Relaxed structures: WMoTe4

In a sheet of WMoTe4, every W atom was replaced by Ti, Nb or Re. Each began in the structure of WMoTe4, and the atoms and the in-plane lattice relaxed within its symmetry.

A sheet of TiMoTe4, relaxed in PBEsol:
6
Lattice="6.2824 0 0 0 3.3724 0 0 0 16.6041" pbc="T T F"
Te 4.215 0 6.443
Te 1.051 1.686 6.468
Mo 0.015 0 8.302
Ti 3.065 1.686 8.302
Te 1.051 1.686 10.136
Te 4.215 0 10.161

A sheet of TiMoTe4, held on the lattice of WMoTe4, relaxed in PBEsol:
6
Lattice="6.0532 0 0 0 3.4939 0 0 0 16.6334" pbc="T T F"
Te 4.028 0 6.427
Te 0.989 1.747 6.524
Mo 6.016 0 8.315
Ti 3.117 1.747 8.315
Te 0.989 1.747 10.105
Te 4.028 0 10.202
